Computed properties of TaPt2Cu (P4/mmm)

This crystal was derived from TaAu2Cu (P4/mmm) by replacing Au by Pt.

We optimised the atoms and lattice with plane-wave r2SCAN in VASP, keeping the symmetry. We then ran the hybrid HSE06 (VASP) and PBEsol+SOC (GPAW) on the result. For comparison we relaxed it with the machine-learned potential PET-OMat-S.

Computing times, on virtual CPUs of a shared Intel Xeon server
Method | k-points | One run
r2SCAN (VASP) | 13×13×5 | not given
r2SCAN (GPAW) | 13×13×5 | 2.5 min on 2 CPUs
PBEsol+SOC (GPAW) | 13×13×5 | 70 s on 2 CPUs
LAK (VASP) | 13×13×5 | not given
mBEEF (VASP) | 13×13×5 | not given
HSE06 (VASP) | 10×10×4 | not given
M06-SX (VASP) | 10×10×4 | not given
PET-OMat-S | n/a | under 1 s on 1 CPU
One run is the wall time to compute the 4-atom cell from scratch, at fixed geometry with those k-points, plus any analysis of its bands, orbitals and charges, which differs between methods. HSE06 (VASP) takes its exact exchange from every second k-point along each axis. M06-SX (VASP) takes its exact exchange from every second k-point along each axis.

The Fermi velocity is from interpolated bands, which at times puts it 10 to 20% too low. HSE06 tends to make a metal's bands too wide and its moments too large, so a GGA is often nearer to measurement. The density of states is a broadened average over interpolated bands, and can be 20% or more from the value at the Fermi level itself.

Property | Method and value
Formation energy (eV/atom) | r2SCAN gives −0.513, PET-OMat-S gives −0.472
Volume per atom (Å³) | r2SCAN gives 14.86, PET-OMat-S gives 15.18
Bulk modulus (GPa) | PET-OMat-S gives 195
Density of states at E_F (states/eV per atom) | r2SCAN gives 0.54, HSE06 gives 0.36, PBEsol+SOC gives 0.58
Mean Fermi velocity (10⁵ m/s) | r2SCAN gives 5.3, HSE06 gives 8.3, PBEsol+SOC gives 4.7

It has no band gap in r2SCAN, and the states at the Fermi level are mainly Pt d and Ta d. It has none in HSE06 or M06-SX either. The force field EAM has no result, as it relaxes the crystal to another structure.

At 0 K, PET-OMat-S finds no imaginary vibration in a supercell of 64 atoms.

The crystal is tetragonal (P4/mmm). Its primitive cell in extended XYZ format, in Å:
4
Lattice="2.8517 0 0 0 2.8517 0 0 0 7.3104" pbc="T T T"
Cu 0 0 3.655
Ta 0 0 0
Pt 1.426 1.426 1.919
Pt 1.426 1.426 5.392